Relaxed structures: Sn2Si2CGe3

A uniaxial stress strained Sn2Si2CGe3 along [001]. Positive strain is tensile. Indices refer to the conventional cell of the ordered crystal (Amm2). The atoms and the rest of the lattice relaxed, so that the only stress is the imposed one.

Sn2Si2CGe3 (Amm2), -1.5% uniaxial strain along [001], relaxed in r2SCAN (our DFT code):
{"group": "Amm2", "cell": {"a": 3.874, "b": 7.965, "c": 11.096}, "sites": [["C", "2b", 0.5, 0, 0.1134], ["Ge", "2b", 0.5, 0, 0.6139], ["Ge", "4d", 0, 0.2456, 0.8899], ["Si", "2a", 0, 0, 0.0243], ["Si", "2a", 0, 0, 0.4956], ["Sn", "4e", 0.5, 0.2264, 0.2365]]}

Sn2Si2CGe3 (Amm2), -1.5% uniaxial strain along [001], relaxed in PBEsol (our DFT code):
{"group": "Amm2", "cell": {"a": 3.833, "b": 7.964, "c": 11.112}, "sites": [["C", "2b", 0.5, 0, 0.1122], ["Ge", "2b", 0.5, 0, 0.6138], ["Ge", "4d", 0, 0.243, 0.8911], ["Si", "2a", 0, 0, 0.0283], ["Si", "2a", 0, 0, 0.4936], ["Sn", "4e", 0.5, 0.2255, 0.235]]}

Sn2Si2CGe3 (Amm2), -1.5% uniaxial strain along [001], relaxed in HSE06 (our DFT code):
{"group": "Amm2", "cell": {"a": 3.865, "b": 7.967, "c": 11.083}, "sites": [["C", "2b", 0.5, 0, 0.1138], ["Ge", "2b", 0.5, 0, 0.6148], ["Ge", "4d", 0, 0.2463, 0.8896], ["Si", "2a", 0, 0, 0.024], ["Si", "2a", 0, 0, 0.496], ["Sn", "4e", 0.5, 0.2255, 0.2362]]}

Sn2Si2CGe3 (Amm2), -3% uniaxial strain along [001], relaxed in r2SCAN (our DFT code):
{"group": "Amm2", "cell": {"a": 3.897, "b": 7.998, "c": 10.927}, "sites": [["C", "2b", 0.5, 0, 0.1128], ["Ge", "2b", 0.5, 0, 0.6144], ["Ge", "4d", 0, 0.2457, 0.8898], ["Si", "2a", 0, 0, 0.024], ["Si", "2a", 0, 0, 0.4961], ["Sn", "4e", 0.5, 0.2258, 0.2365]]}

Sn2Si2CGe3 (Amm2), -3% uniaxial strain along [001], relaxed in PBEsol (our DFT code):
{"group": "Amm2", "cell": {"a": 3.859, "b": 7.996, "c": 10.943}, "sites": [["C", "2b", 0.5, 0, 0.1119], ["Ge", "2b", 0.5, 0, 0.6139], ["Ge", "4d", 0, 0.2429, 0.891], ["Si", "2a", 0, 0, 0.0282], ["Si", "2a", 0, 0, 0.4937], ["Sn", "4e", 0.5, 0.2251, 0.2351]]}

Sn2Si2CGe3 (Amm2), -3% uniaxial strain along [001], relaxed in HSE06 (our DFT code):
{"group": "Amm2", "cell": {"a": 3.885, "b": 8.003, "c": 10.915}, "sites": [["C", "2b", 0.5, 0, 0.1132], ["Ge", "2b", 0.5, 0, 0.6153], ["Ge", "4d", 0, 0.2466, 0.8896], ["Si", "2a", 0, 0, 0.0234], ["Si", "2a", 0, 0, 0.4966], ["Sn", "4e", 0.5, 0.225, 0.2361]]}

Sn2Si2CGe3 (Amm2), -4.5% uniaxial strain along [001], relaxed in r2SCAN (our DFT code):
{"group": "Amm2", "cell": {"a": 3.92, "b": 8.034, "c": 10.758}, "sites": [["C", "2b", 0.5, 0, 0.1121], ["Ge", "2b", 0.5, 0, 0.6149], ["Ge", "4d", 0, 0.2457, 0.8899], ["Si", "2a", 0, 0, 0.0239], ["Si", "2a", 0, 0, 0.4966], ["Sn", "4e", 0.5, 0.2251, 0.2364]]}

Sn2Si2CGe3 (Amm2), -4.5% uniaxial strain along [001], relaxed in PBEsol (our DFT code):
{"group": "Amm2", "cell": {"a": 3.887, "b": 8.029, "c": 10.773}, "sites": [["C", "2b", 0.5, 0, 0.1113], ["Ge", "2b", 0.5, 0, 0.6142], ["Ge", "4d", 0, 0.2428, 0.8909], ["Si", "2a", 0, 0, 0.0283], ["Si", "2a", 0, 0, 0.494], ["Sn", "4e", 0.5, 0.2244, 0.2352]]}

Sn2Si2CGe3 (Amm2), -4.5% uniaxial strain along [001], relaxed in HSE06 (our DFT code):
{"group": "Amm2", "cell": {"a": 3.909, "b": 8.037, "c": 10.746}, "sites": [["C", "2b", 0.5, 0, 0.1127], ["Ge", "2b", 0.5, 0, 0.6156], ["Ge", "4d", 0, 0.2466, 0.8896], ["Si", "2a", 0, 0, 0.0231], ["Si", "2a", 0, 0, 0.4971], ["Sn", "4e", 0.5, 0.2246, 0.2361]]}

Sn2Si2CGe3 (Amm2), -4.5% uniaxial strain along [001], relaxed in LDA (CP2K):
{"group": "Amm2", "cell": {"a": 3.853, "b": 7.928, "c": 10.574}, "sites": [["C", "2b", 0.5, 0, 0.1125], ["Ge", "2b", 0.5, 0, 0.6154], ["Ge", "4d", 0, 0.2451, 0.8892], ["Si", "2a", 0, 0, 0.0252], ["Si", "2a", 0, 0, 0.4958], ["Sn", "4e", 0.5, 0.2256, 0.2363]]}

Sn2Si2CGe3 (Amm2), -4.5% uniaxial strain along [001], other dimensions held, relaxed in r2SCAN (our DFT code):
{"group": "Amm2", "cell": {"a": 3.855, "b": 7.931, "c": 10.758}, "sites": [["C", "2b", 0.5, 0, 0.1118], ["Ge", "2b", 0.5, 0, 0.6146], ["Ge", "4d", 0, 0.2444, 0.8904], ["Si", "2a", 0, 0, 0.0248], ["Si", "2a", 0, 0, 0.4956], ["Sn", "4e", 0.5, 0.2256, 0.2363]]}

Sn2Si2CGe3 (Amm2), -4.5% uniaxial strain along [001], other dimensions held, relaxed in PBEsol (our DFT code):
{"group": "Amm2", "cell": {"a": 3.806, "b": 7.934, "c": 10.773}, "sites": [["C", "2b", 0.5, 0, 0.1113], ["Ge", "2b", 0.5, 0, 0.6139], ["Ge", "4d", 0, 0.2412, 0.8918], ["Si", "2a", 0, 0, 0.0294], ["Si", "2a", 0, 0, 0.4924], ["Sn", "4e", 0.5, 0.2252, 0.2347]]}

Sn2Si2CGe3 (Amm2), -4.5% uniaxial strain along [001], other dimensions held, relaxed in HSE06 (our DFT code):
{"group": "Amm2", "cell": {"a": 3.849, "b": 7.93, "c": 10.746}, "sites": [["C", "2b", 0.5, 0, 0.1123], ["Ge", "2b", 0.5, 0, 0.6153], ["Ge", "4d", 0, 0.2452, 0.8901], ["Si", "2a", 0, 0, 0.0242], ["Si", "2a", 0, 0, 0.4961], ["Sn", "4e", 0.5, 0.2249, 0.236]]}
